Relaxed structures: Rh3In4

In Rh3In4, every In atom was replaced by Sn or Tl. Each began in the structure of Rh3In4, and the atoms and the lattice relaxed within its symmetry.

Rh3In4 (R-3m), relaxed in PBEsol (VASP):
{"group": "R-3m", "cell": {"a": 4.484, "c": 21.756}, "sites": [["In", "6c", 0, 0, 0.1288], ["In", "6c", 0, 0, 0.3799], ["Rh", "3a", 0, 0, 0], ["Rh", "6c", 0, 0, 0.2538]]}

Rh3In4 (R-3m), relaxed in LDA (GPAW):
{"group": "R-3m", "cell": {"a": 4.445, "c": 21.561}, "sites": [["In", "6c", 0, 0, 0.1288], ["In", "6c", 0, 0, 0.3799], ["Rh", "3a", 0, 0, 0], ["Rh", "6c", 0, 0, 0.2536]]}

Rh3In4 (R-3m), relaxed in mBEEF (VASP):
{"group": "R-3m", "cell": {"a": 4.496, "c": 21.761}, "sites": [["In", "6c", 0, 0, 0.1283], ["In", "6c", 0, 0, 0.3796], ["Rh", "3a", 0, 0, 0], ["Rh", "6c", 0, 0, 0.2536]]}

Rh3Sn4 (R-3m), relaxed in r2SCAN (VASP):
{"group": "R-3m", "cell": {"a": 4.553, "c": 22.138}, "sites": [["Rh", "3a", 0, 0, 0], ["Rh", "6c", 0, 0, 0.25], ["Sn", "6c", 0, 0, 0.1276], ["Sn", "6c", 0, 0, 0.3776]]}

Rh3Tl4 (R-3m), relaxed in PBEsol (VASP):
{"group": "R-3m", "cell": {"a": 4.61, "c": 22.135}, "sites": [["Rh", "3a", 0, 0, 0], ["Rh", "6c", 0, 0, 0.2553], ["Tl", "6c", 0, 0, 0.1296], ["Tl", "6c", 0, 0, 0.3803]]}

Rh3Tl4 (R-3m), relaxed in LDA (GPAW):
{"group": "R-3m", "cell": {"a": 4.561, "c": 21.977}, "sites": [["Rh", "3a", 0, 0, 0], ["Rh", "6c", 0, 0, 0.2546], ["Tl", "6c", 0, 0, 0.1293], ["Tl", "6c", 0, 0, 0.3801]]}

Rh3Tl4 (R-3m), relaxed in mBEEF (VASP):
{"group": "R-3m", "cell": {"a": 4.623, "c": 22.15}, "sites": [["Rh", "3a", 0, 0, 0], ["Rh", "6c", 0, 0, 0.2548], ["Tl", "6c", 0, 0, 0.1296], ["Tl", "6c", 0, 0, 0.3801]]}
